Relaxed structures: GaAs

Films of GaAs with (001) faces were cut to different thicknesses. Each has the bulk's composition, and bare surfaces. The in-plane lattice was held at the bulk's, and all atoms relaxed.

The (001) surface of GaAs (Pa-3), 3.5 Å film, relaxed in PBEsol (GPAW):
8
Lattice="6.9589 0 0 0 6.9589 0 0 0 14.5304" pbc="T T F"
As 4.211 2.401 6.116
As 6.228 5.88 6.116
Ga 6.122 1.209 7.017
Ga 4.316 4.688 7.017
Ga 2.643 1.209 7.514
Ga 0.836 4.688 7.514
As 0.731 2.401 8.414
As 2.748 5.88 8.414

The (001) surface of GaAs (Pa-3), 6.9 Å film, relaxed in r2SCAN (VASP):
16
Lattice="6.9614 0 0 0 6.9614 0 0 0 17.9949" pbc="T T F"
As 4.055 2.182 5.877
As 6.387 5.663 5.877
Ga 6.027 0.997 6.584
Ga 4.415 4.478 6.584
Ga 2.945 1.219 7.844
Ga 0.535 4.699 7.844
As 0.678 2.189 7.946
As 2.803 5.67 7.946
As 4.159 1.291 10.049
As 6.283 4.772 10.049
Ga 6.426 2.262 10.151
Ga 4.016 5.743 10.151
Ga 2.546 2.484 11.411
Ga 0.935 5.965 11.411
As 0.574 1.299 12.118
As 2.906 4.779 12.118

The (001) surface of GaAs (Pa-3), 6.9 Å film, relaxed in PBEsol (GPAW):
16
Lattice="6.9589 0 0 0 6.9589 0 0 0 17.9949" pbc="T T F"
As 4.044 2.182 5.836
As 6.394 5.661 5.836
Ga 6.014 0.993 6.591
Ga 4.424 4.472 6.591
Ga 2.964 1.227 7.836
Ga 0.515 4.706 7.836
As 0.686 2.195 7.95
As 2.793 5.674 7.95
As 4.166 1.285 10.045
As 6.273 4.764 10.045
Ga 6.444 2.253 10.159
Ga 3.994 5.732 10.159
Ga 2.534 2.487 11.404
Ga 0.945 5.966 11.404
As 0.565 1.298 12.159
As 2.915 4.777 12.159

The (001) surface of GaAs (Pa-3), 10.4 Å film, relaxed in r2SCAN (VASP):
24
Lattice="6.9614 0 0 0 6.9614 0 0 0 21.4594" pbc="T T F"
As 4.541 2.506 6.249
As 5.901 5.986 6.249
Ga 2.768 1.235 7.178
Ga 0.713 4.715 7.178
Ga 5.843 1.022 7.703
Ga 4.599 4.503 7.703
As 0.917 2.435 8.069
As 2.564 5.915 8.069
As 4.483 0.987 9.908
As 5.959 4.468 9.908
Ga 2.398 2.388 10.177
Ga 1.082 5.868 10.177
Ga 5.879 2.388 11.283
Ga 4.563 5.868 11.283
As 1.002 0.987 11.551
As 2.478 4.468 11.551
As 4.398 2.435 13.39
As 6.044 5.915 13.39
Ga 2.362 1.022 13.756
Ga 1.119 4.503 13.756
Ga 6.248 1.235 14.282
Ga 4.194 4.715 14.282
As 1.06 2.506 15.21
As 2.421 5.986 15.21

The (001) surface of GaAs (Pa-3), 10.4 Å film, relaxed in PBEsol (GPAW):
24
Lattice="6.9589 0 0 0 6.9589 0 0 0 21.4594" pbc="T T F"
As 4.561 2.507 6.212
As 5.877 5.986 6.212
Ga 2.781 1.263 7.213
Ga 0.698 4.742 7.213
Ga 5.837 1 7.699
Ga 4.601 4.48 7.699
As 0.89 2.446 8.114
As 2.589 5.925 8.114
As 4.462 0.97 9.875
As 5.976 4.449 9.875
Ga 2.389 2.383 10.188
Ga 1.09 5.862 10.188
Ga 5.869 2.383 11.272
Ga 4.569 5.862 11.272
As 0.983 0.97 11.584
As 2.497 4.449 11.584
As 4.37 2.446 13.345
As 6.069 5.925 13.345
Ga 2.358 1 13.761
Ga 1.121 4.48 13.761
Ga 6.261 1.263 14.247
Ga 4.177 4.742 14.247
As 1.082 2.507 15.247
As 2.398 5.986 15.247
